Relaxed structures: Cu4SiGeS6

In Cu4SiGeS6, every Cu atom was replaced by Li, Ag or Au. Each began in the structure of Cu4SiGeS6, and the atoms and the lattice relaxed within its symmetry.

Cu4SiGeS6 (P1), relaxed in r2SCAN (VASP):
12
Lattice="3.1926 -5.583 -0.0186 3.1722 5.5714 -0.0012 -2.02 0.013 6.0405" pbc="T T T"
Ge 3.298 -0.955 0.118
S 2.184 -2.746 0.739
S 5.409 -0.954 0.727
S 2.145 0.917 0.897
Cu 2.194 -2.755 2.998
Cu 2.172 4.614 3.016
Si 2.259 0.966 3.125
S 4.282 0.93 3.719
S 1.19 2.671 3.748
S 1.179 -0.841 3.8
Cu 1.173 -4.604 6.022
Cu 1.196 2.759 6.029

Cu4SiGeS6 (P1), relaxed in AM05 (SIESTA):
12
Lattice="3.1884 -5.5652 -0.0282 3.1638 5.5513 -0.0069 -2.0305 0.0159 6.046" pbc="T T T"
Ge 3.291 -0.964 0.107
S 5.431 -0.969 0.726
S 2.168 -2.78 0.753
S 2.118 0.93 0.879
Cu 2.191 -2.727 2.998
Cu 2.151 4.618 3.008
Si 2.243 0.979 3.116
S 4.289 0.939 3.716
S 1.156 -0.846 3.77
S 1.169 2.699 3.761
Cu 1.15 -4.603 6.007
Cu 1.182 2.728 6.031

Li4SiGeS6 (P1), relaxed in PBEsol (VASP):
12
Lattice="3.2407 -5.9406 0.1411 3.2314 5.9347 0.1501 -1.7605 0.0074 6.0191" pbc="T T T"
Li 3.299 2.939 0.164
Ge 3.398 -0.973 0.307
S 2.284 -2.755 0.839
S 5.479 -0.963 0.888
S 2.26 0.861 1.109
Li 2.3 4.831 3.147
Li 2.4 -2.962 3.181
Si 2.472 0.986 3.302
S 1.4 2.693 3.834
S 4.469 0.959 3.862
S 1.409 -0.799 4.03
Li 1.46 -4.82 6.106

Li4SiGeS6 (P1), relaxed in AM05 (SIESTA):
12
Lattice="3.2898 -5.9641 0.121 3.2737 5.9546 0.1336 -1.8223 0.0102 6.0859" pbc="T T T"
Li 3.346 2.961 0.142
Ge 3.442 -0.977 0.286
S 2.311 -2.775 0.828
S 5.546 -0.971 0.876
S 2.285 0.87 1.107
Li 2.427 -2.982 3.19
Li 2.312 4.858 3.169
Si 2.486 0.989 3.316
S 4.498 0.962 3.881
S 1.402 2.703 3.856
S 1.411 -0.804 4.048
Li 1.444 -4.846 6.159

Ag4SiGeS6 (P1), relaxed in PBEsol (VASP):
12
Lattice="3.3225 -6.0437 0.0562 3.295 6.0273 0.0897 -1.9425 0.0239 6.2516" pbc="T T T"
Ag 3.373 -4.886 0.1
Ge 3.488 -0.979 0.261
S 2.309 -2.764 0.701
S 5.593 -1.023 0.819
S 2.32 0.825 1.143
Ag 2.235 -2.881 3.16
Ag 2.376 4.904 3.267
Si 2.479 0.992 3.365
S 1.354 2.707 3.801
S 4.494 0.988 3.926
S 1.386 -0.757 4.167
Ag 1.272 2.885 6.255

Ag4SiGeS6 (P1), relaxed in AM05 (SIESTA):
12
Lattice="3.3335 -6.096 0.0583 3.3036 6.0785 0.1135 -1.9248 0.0354 6.2809" pbc="T T T"
Ge 3.495 -0.975 0.271
S 2.326 -2.782 0.763
S 5.63 -1.002 0.812
S 2.3 0.841 1.159
Ag 2.274 -2.916 3.245
Ag 2.395 4.91 3.257
Si 2.487 0.999 3.387
S 4.522 0.968 3.926
S 1.378 2.724 3.873
S 1.386 -0.759 4.188
Ag 1.444 -4.847 6.32
Ag 1.325 2.934 6.349
